Relaxed structures: MnCl2

In MnCl2, every Cl atom was replaced by Br or I. Each began in the structure of MnCl2, and the atoms and the lattice relaxed within its symmetry.

MnCl2 (C2/m), spin-polarized, relaxed in rVV10 (our DFT code):
{"group": "C2/m", "cell": {"a": 6.382, "b": 3.693, "c": 6.156, "beta": 110.29}, "sites": [["Cl", "4i", 0.2466, 0.5, 0.2427], ["Mn", "2a", 0, 0, 0]]}

MnCl2 (C2/m), spin-polarized, relaxed in r2SCAN+rVV10 (our DFT code):
{"group": "C2/m", "cell": {"a": 6.335, "b": 3.663, "c": 6.193, "beta": 110.0}, "sites": [["Cl", "4i", 0.2457, 0.5, 0.239], ["Mn", "2a", 0, 0, 0]]}

MnBr2 (C2/m), spin-polarized, relaxed in rVV10 (our DFT code):
{"group": "C2/m", "cell": {"a": 6.699, "b": 3.866, "c": 6.607, "beta": 109.89}, "sites": [["Br", "4i", 0.248, 0.5, 0.246], ["Mn", "2a", 0, 0, 0]]}

MnI2 (C2/m), spin-polarized, relaxed in rVV10 (our DFT code):
{"group": "C2/m", "cell": {"a": 7.194, "b": 4.134, "c": 7.186, "beta": 109.71}, "sites": [["I", "4i", 0.2483, 0.5, 0.2466], ["Mn", "2a", 0, 0, 0]]}

MnI2 (C2/m), spin-polarized, relaxed in r2SCAN+rVV10 (our DFT code):
{"group": "C2/m", "cell": {"a": 7.137, "b": 4.112, "c": 7.247, "beta": 109.33}, "sites": [["I", "4i", 0.2473, 0.5, 0.2424], ["Mn", "2a", 0, 0, 0]]}

MnI2 (C2/m), spin-polarized, relaxed in LDA (SIESTA):
{"group": "C2/m", "cell": {"a": 6.967, "b": 3.999, "c": 7.052, "beta": 109.48}, "sites": [["I", "4i", 0.2484, 0.5, 0.2452], ["Mn", "2a", 0, 0, 0]]}

MnBr2 (C2/m), held on the lattice of MnCl2, spin-polarized, relaxed in rVV10 (our DFT code):
{"group": "C2/m", "cell": {"a": 6.383, "b": 3.694, "c": 6.155, "beta": 110.29}, "sites": [["Br", "4i", 0.2457, 0, 0.7341], ["Mn", "2a", 0, 0, 0]]}

MnBr2 (C2/m), held on the lattice of MnCl2, spin-polarized, relaxed in LDA (SIESTA):
{"group": "C2/m", "cell": {"a": 6.143, "b": 3.56, "c": 6.008, "beta": 109.9}, "sites": [["Br", "4i", 0.2452, 0, 0.7317], ["Mn", "2a", 0, 0, 0]]}
